Crystal record: Zn3CdSi4As6Sb2 (P1)

This crystal was built from Cd2Sn2As3Sb (C2) by replacing 75% of the Cd by Zn in an ordered pattern, then replacing Sn by Si.

VASP relaxed the cell in r2SCAN, with PBE PAW potentials (Si, Zn, As, Cd, Sb), a 500 eV cutoff, Gaussian smearing of 0.02 eV. That geometry also served for the hybrid HSE06 (VASP). A copy was also relaxed with PBEsol (VASP).

Computing times, on virtual CPUs of a shared AMD EPYC server
Method | k-points | One run
r2SCAN (VASP) | 4×4×3 | 6.3 min on 8 CPUs
PBEsol (VASP) | 4×4×3 | 3.2 min on 4 CPUs
HSE06 (VASP) | 2×2×2 | 4.5 min on 12 CPUs
One run is the wall time to compute the 16-atom cell from scratch, at fixed geometry with those k-points, plus any analysis of its bands, orbitals and charges, which differs between methods.

Spin-orbit coupling is left out of the properties listed below, though the crystal holds Sb.

Property | r2SCAN | HSE06 | PBEsol
Band gap (eV) | 0.95 | 1.35 | 0.54
Formation energy (eV/atom) | −0.168 | n/a | −0.070
Volume per atom (Å³) | 23.56 | n/a | 23.37
Harmonic-mean electron mass (m_e) | 0.107 | n/a | 0.066
Harmonic-mean hole mass (m_e) | 0.16 | n/a | 0.12

In r2SCAN the gap is direct; the valence edge is mainly As p.

At 0 K, the machine-learned potential SevenNet-0 finds no imaginary vibration in a supercell of 32 atoms.

Triclinic, P1 (No. 1), with a = 6.916 Å, b = 6.973 Å, c = 8.201 Å, α = 89.2°, β = 89.7°, γ = 72.4°
As (0.621, 0.366, 0.115), (0.126, 0.875, 0.627), (0.639, 0.856, 0.875), (0.157, 0.357, 0.375), (0.121, 0.375, 0.890), (0.622, 0.892, 0.391)
Cd (0.762, 0.501, 0.367)
Zn (0.260, 0.999, 0.868), (0.236, 0.505, 0.635), (0.740, 0.998, 0.126)
Si (0.759, 0.497, 0.892), (0.262, 0.999, 0.394), (0.264, 0.477, 0.128), (0.763, 0.979, 0.635)
Sb (0.629, 0.361, 0.645), (0.137, 0.864, 0.136)